Relaxed structures: W2SnMoSe4Te4

Biaxial strain was applied to W2SnMoSe4Te4 in the (100) plane. Positive strain is tensile. Indices refer to the conventional cell of the ordered crystal (Cm). The atoms and the rest of the lattice relaxed, so that the only stress is the imposed one.

W2SnMoSe4Te4 (Cm), -1% biaxial strain in the (100) plane, relaxed in rev-vdW-DF2 (VASP):
{"group": "Cm", "cell": {"a": 28.537, "b": 3.446, "c": 6.018, "beta": 98.52}, "sites": [["Mo", "2a", 0.125, 0, 0.8186], ["Se", "2a", 0.0414, 0, 0.9921], ["Se", "2a", 0.0731, 0.5, 0.578], ["Se", "2a", 0.4384, 0, 0.0872], ["Se", "2a", 0.4387, 0.5, 0.5862], ["Sn", "2a", 0.1044, 0.5, 0.1861], ["Te", "2a", 0.1918, 0, 0.2415], ["Te", "2a", 0.1943, 0.5, 0.7519], ["Te", "2a", 0.3152, 0.5, 0.4996], ["Te", "2a", 0.3152, 0, 0.0005], ["W", "2a", 0.3813, 0.5, 0.8787], ["W", "2a", 0.3813, 0, 0.3797]]}

W2SnMoSe4Te4 (Cm), +1% biaxial strain in the (100) plane, relaxed in rev-vdW-DF2 (VASP):
{"group": "Cm", "cell": {"a": 28.159, "b": 3.515, "c": 6.139, "beta": 98.95}, "sites": [["Mo", "2a", 0.125, 0, 0.8131], ["Se", "2a", 0.0421, 0, 0.9881], ["Se", "2a", 0.0728, 0.5, 0.5774], ["Se", "2a", 0.4385, 0, 0.0904], ["Se", "2a", 0.4389, 0.5, 0.5894], ["Sn", "2a", 0.104, 0.5, 0.1859], ["Te", "2a", 0.19, 0, 0.2374], ["Te", "2a", 0.1946, 0.5, 0.7511], ["Te", "2a", 0.3154, 0, 0.0023], ["Te", "2a", 0.3155, 0.5, 0.5013], ["W", "2a", 0.3815, 0.5, 0.8813], ["W", "2a", 0.3816, 0, 0.3822]]}

W2SnMoSe4Te4 (Cm), +2% biaxial strain in the (100) plane, relaxed in rev-vdW-DF2 (VASP):
{"group": "Cm", "cell": {"a": 28.003, "b": 3.55, "c": 6.2, "beta": 99.16}, "sites": [["Mo", "2a", 0.1251, 0, 0.8112], ["Se", "2a", 0.0426, 0, 0.9865], ["Se", "2a", 0.0727, 0.5, 0.5784], ["Se", "2a", 0.4385, 0, 0.0912], ["Se", "2a", 0.4389, 0.5, 0.5904], ["Sn", "2a", 0.1039, 0.5, 0.1875], ["Te", "2a", 0.1894, 0, 0.2347], ["Te", "2a", 0.1946, 0.5, 0.7505], ["Te", "2a", 0.3155, 0, 0.003], ["Te", "2a", 0.3156, 0.5, 0.5017], ["W", "2a", 0.3815, 0.5, 0.8822], ["W", "2a", 0.3817, 0, 0.3828]]}

W2SnMoSe4Te4 (Cm), +2% biaxial strain in the (100) plane, other dimensions held, relaxed in rev-vdW-DF2 (VASP):
{"group": "Cm", "cell": {"a": 28.361, "b": 3.55, "c": 6.2, "beta": 98.86}, "sites": [["Mo", "2a", 0.1252, 0, 0.8121], ["Se", "2a", 0.0433, 0, 0.9882], ["Se", "2a", 0.0736, 0.5, 0.5799], ["Se", "2a", 0.4377, 0, 0.0887], ["Se", "2a", 0.438, 0.5, 0.5883], ["Sn", "2a", 0.1039, 0.5, 0.1874], ["Te", "2a", 0.1886, 0, 0.2351], ["Te", "2a", 0.1941, 0.5, 0.7518], ["Te", "2a", 0.3163, 0, 0.0033], ["Te", "2a", 0.3163, 0.5, 0.5022], ["W", "2a", 0.3814, 0.5, 0.8811], ["W", "2a", 0.3816, 0, 0.3819]]}
